Crystal record: Co2CuAl3 (P4/mmm)

The starting structure is a calculated one from the Alexandria database (agm003437280).

We optimised the atoms and lattice with plane-wave PBEsol in our DFT code, keeping the symmetry. We then ran the hybrid HSE06 (our DFT code) on the result. For comparison we relaxed it with the machine-learned potential MACE-MPA-0 and r2SCAN (our DFT code).

Computing times, on virtual CPUs of a shared AMD EPYC server
Method | k-points | One run
PBEsol (our DFT code) | 12×12×4 | 22 s on 1 CPU
r2SCAN (our DFT code) | 12×12×4 | 16 s on 1 CPU
MS1 (VASP) | 12×12×4 | not given
HSE06 (our DFT code) | 11×11×4 | 38 s on 4 CPUs
HSE12s (our DFT code) | 11×11×4 | 38 s on 4 CPUs
MACE-MPA-0 | n/a | under 1 s on 1 CPU
PBEsol+DMFT (w2dynamics) | 12×12×4 | not given
One run is the wall time to compute the 6-atom cell from scratch, at fixed geometry with those k-points, plus any analysis of its bands, orbitals and charges, which differs between methods. DMFT's k-points and times are for primitive cells, which can have fewer atoms, and one run covers its bands and all the iterations of its loop.

The properties listed below are for a state with no moment on Co. HSE06 tends to make a metal's bands too wide and its moments too large, so a GGA is often nearer to measurement. The density of states is a broadened average over interpolated bands, and can be 20% or more from the value at the Fermi level itself.

data_Co2CuAl3
_symmetry_space_group_name_H-M 'P4/mmm'
_symmetry_Int_Tables_number 123
_cell_length_a 2.822
_cell_length_b 2.822
_cell_length_c 8.871
_cell_angle_alpha 90
_cell_angle_beta 90
_cell_angle_gamma 90
loop_
_atom_site_label
_atom_site_fract_x
_atom_site_fract_y
_atom_site_fract_z
Al1 0.5 0.5 0.5
Al2 0.5 0.5 0.1803
Co1 0 0 0.3381
Cu1 0 0 0

Property | PBEsol | HSE06 | MACE-MPA-0 | r2SCAN
Formation energy (eV/atom) | −0.494 | n/a | −0.477 | −0.442
Volume per atom (Å³) | 11.77 | n/a | 12.03 | 11.79
Bulk modulus (GPa) | 169 | n/a | 167 | 173
Density of states at E_F (states/eV per atom) | 0.40 | 0.26 | n/a | 0.36
Shear modulus (GPa) | 101 | n/a | 82 | 108
Debye temperature from elasticity (K) | 587 | n/a | 533 | 608
Highest phonon at Γ (cm⁻¹) | 385 | n/a | 350 | 395

It has no band gap in PBEsol, and the states at the Fermi level are mainly Co d. It has none in HSE06 or HSE12s either. The force field EAM has no result, as it relaxes the parent to another structure. Dynamical mean-field theory (PBEsol+DMFT in w2dynamics; U = 7.3 eV and J = 0.88 eV on Co d) describes the paramagnet at 600 K. Such results depend on U and J. The paramagnet is a Fermi liquid. It has a mass enhancement of 1.4 and no large unscreened d moment.

At 0 K, PBEsol finds no imaginary vibration at the zone centre.